Relaxed structures: NaI

Biaxial strain was applied to NaI in the (001) plane. Positive strain is tensile. The atoms and the rest of the lattice relaxed, so that the only stress is the imposed one.

NaI (Fm-3m), -1.2% biaxial strain in the (001) plane, relaxed in PBEsol (VASP):
{"group": "I4/mmm", "cell": {"a": 4.466, "c": 6.424}, "sites": [["I", "2b", 0, 0, 0.5], ["Na", "2a", 0, 0, 0]]}

NaI (Fm-3m), +1.2% biaxial strain in the (001) plane, relaxed in PBEsol (VASP):
{"group": "I4/mmm", "cell": {"a": 4.574, "c": 6.361}, "sites": [["I", "2b", 0, 0, 0.5], ["Na", "2a", 0, 0, 0]]}

NaI (Fm-3m), +2.4% biaxial strain in the (001) plane, relaxed in PBEsol (VASP):
{"group": "I4/mmm", "cell": {"a": 4.629, "c": 6.332}, "sites": [["I", "2b", 0, 0, 0.5], ["Na", "2a", 0, 0, 0]]}

NaI (Fm-3m), +2.4% biaxial strain in the (001) plane, other dimensions held, relaxed in PBEsol (VASP):
{"group": "I4/mmm", "cell": {"a": 4.629, "c": 6.392}, "sites": [["I", "2b", 0, 0, 0.5], ["Na", "2a", 0, 0, 0]]}
